Relaxed structures: Ni6ZnAlC2

In Ni6ZnAlC2, every Zn atom was replaced by Mg or Cd. Each began in the structure of Ni6ZnAlC2, and the atoms and the lattice relaxed within its symmetry.

Ni6CdAlC2 (P4/mmm), held on the lattice of Ni6ZnAlC2, relaxed in PBE (VASP):
{"group": "P4/mmm", "cell": {"a": 3.771, "c": 7.555}, "sites": [["Al", "1a", 0, 0, 0], ["C", "2h", 0.5, 0.5, 0.253], ["Cd", "1b", 0, 0, 0.5], ["Ni", "1c", 0.5, 0.5, 0], ["Ni", "1d", 0.5, 0.5, 0.5], ["Ni", "4i", 0, 0.5, 0.2276]]}
